Tetragonal IrPtCu from first principles

This crystal was built from RuPtCu (I4mm; itself made from Pt by substitution) by replacing Ru by Ir.

Structure relaxed by PBE in the program VASP. Relaxed separately: the machine-learned potential PET-OMat-S.

Computing times, on virtual CPUs of a shared server
Method | k-points | One run
PBE (VASP) | 13×13×13 | 95 s on 1 CPU
revTPSS (VASP) | 13×13×13 | 5.5 min on 1 CPU
PET-OMat-S | n/a | under 1 s on 1 CPU
One run is the wall time to compute the 3-atom cell from scratch, at fixed geometry with those k-points, plus any analysis of its bands, orbitals and charges, which differs between methods.

The plasma energy is the unscreened one, from the bands' slopes on the Fermi surface, which was sampled on a fine grid of its own, and not on the k-mesh. It is not the plasmon's energy, which is shifted by transitions between bands. Among metals that have been measured, Drude fits to optical data mostly come within 10% of such values for simple and noble metals. They are up to about 40% lower for transition metals and their compounds, and lower still for strongly correlated ones. The mean over directions is a root mean square. Spin-orbit coupling can matter with Ir and Pt: in tests on metals with 5d elements, it lowered the plasma energy by 5% typically and 17% at most. The product ρλ of resistivity and mean free path follows from the Fermi surface alone, which was sampled on a fine grid of its own, and not on the k-mesh. It assumes one mean free path λ for all electrons, and gives neither ρ nor λ by itself. The smaller it is, the less resistivity a thin film's or wire's surfaces add. As a guide to real films it is rough: among metals that have been measured, fits to resistivity against thickness match it for some, and are larger for most, at times tenfold. The mean over directions is a harmonic one. Spin-orbit coupling can matter with Ir and Pt: in tests on W and Pt, it raised ρλ by 10 to 25%.

Formation energy (eV/atom): PBE gives 0.079, PET-OMat-S gives 0.072
Volume per atom (Å³): PBE gives 14.14, PET-OMat-S gives 14.09
Drude plasma energy (mean over directions), in eV: PBE gives 5.52
Resistivity times mean free path, ρλ (mean over directions), in 10⁻¹⁶ Ω m²: PBE gives 6.71

It has no band gap in PBE, and the states at the Fermi level are mainly Ir d and Pt d.

At 0 K, PET-OMat-S finds no imaginary vibration in a supercell of 48 atoms. In PBE it is unstable against its elements.

Tetragonal, I4mm (No. 107), with a = 2.725 Å, c = 11.427 Å
Cu 2a (0, 0, 0.0017)
Ir 2a (0, 0, 0.6632)
Pt 2a (0, 0, 0.3351)